Relaxed structures: MgBe3O4

Films of MgBe3O4 with (11-20) faces were cut to different thicknesses. Each has the bulk's composition, and bare surfaces. The in-plane lattice was held at the bulk's, and all atoms relaxed.

The (11-20) surface of MgBe3O4 (P3m1), 4.3 Å film, relaxed in PBE:
24
Lattice="9.3144 0 0 0 4.9609 0 0 0 15.8642" pbc="T T F"
O 3.209 0.743 6.276
Mg 2.369 2.466 6.3
O 7.534 0.895 6.627
O 0.453 2.423 6.599
O 5.321 2.407 6.613
Be 4.658 0.981 6.717
Be 9.058 1.059 6.8
Be 6.845 2.285 6.787
O 0.381 0.008 7.932
Mg 2.395 0.051 7.932
O 3.111 3.229 7.932
Be 4.74 3.291 7.932
O 7.492 3.31 7.932
Be 9.226 3.299 7.932
Be 6.973 4.948 7.932
O 5.265 4.955 7.932
Be 4.658 0.981 9.147
Be 9.058 1.059 9.064
Be 6.845 2.285 9.077
O 7.534 0.895 9.238
O 0.453 2.423 9.266
O 5.321 2.407 9.251
O 3.209 0.743 9.588
Mg 2.369 2.466 9.565

The (11-20) surface of MgBe3O4 (P3m1), 5.7 Å film, relaxed in PBE:
32
Lattice="9.3144 0 0 0 4.9609 0 0 0 17.2963" pbc="T T F"
O 3.231 0.759 6.195
Mg 2.379 2.466 6.227
O 7.543 0.918 6.709
O 0.492 2.394 6.665
O 5.327 2.391 6.684
Be 4.652 0.977 6.751
Be 9.058 1.057 6.931
Be 6.838 2.283 6.903
Mg 2.367 0.061 7.798
O 3.107 3.253 7.84
Be 9.184 3.339 7.825
Be 6.936 4.917 7.839
Be 4.718 3.319 7.857
O 7.504 3.341 7.895
O 0.383 4.932 7.907
O 5.268 4.934 7.883
Be 4.718 0.839 9.439
O 7.504 0.86 9.402
O 0.383 2.451 9.389
O 5.268 2.453 9.414
O 3.107 0.773 9.457
Be 9.184 0.859 9.471
Be 6.936 2.437 9.458
Mg 2.367 2.542 9.498
Be 9.058 3.537 10.365
Be 6.838 4.764 10.393
Be 4.652 3.457 10.545
O 7.543 3.398 10.588
O 0.492 4.875 10.631
O 5.327 4.871 10.613
O 3.231 3.239 11.102
Mg 2.379 4.947 11.069

The (11-20) surface of MgBe3O4 (P3m1), 7.2 Å film, relaxed in PBE:
40
Lattice="9.3144 0 0 0 4.9609 0 0 0 18.7284" pbc="T T F"
O 3.261 0.77 6.142
Mg 2.379 2.462 6.171
O 7.548 0.906 6.735
Be 4.67 0.993 6.744
O 0.501 2.385 6.697
O 5.35 2.402 6.679
Be 9.056 1.051 6.944
Be 6.85 2.28 6.916
Mg 2.374 0.062 7.721
O 3.112 3.266 7.758
Be 4.73 3.306 7.897
Be 9.185 3.295 7.944
O 5.26 4.957 7.933
Be 6.941 4.951 7.949
O 7.492 3.324 7.972
O 0.381 4.933 7.971
O 3.101 0.785 9.364
Be 4.723 0.825 9.364
O 7.462 0.82 9.364
Be 9.14 0.807 9.364
O 0.332 2.461 9.364
Mg 2.335 2.54 9.364
O 5.258 2.493 9.364
Be 6.932 2.493 9.364
Be 4.73 3.306 10.832
O 7.492 3.324 10.757
Be 9.185 3.295 10.785
O 0.381 4.933 10.758
O 5.26 4.957 10.795
Be 6.941 4.951 10.78
Mg 2.374 0.062 11.008
O 3.112 3.266 10.97
Be 9.056 1.051 11.784
Be 6.85 2.28 11.812
O 7.548 0.906 11.994
Be 4.67 0.993 11.984
O 0.501 2.385 12.032
O 5.35 2.402 12.049
O 3.261 0.77 12.587
Mg 2.379 2.462 12.557
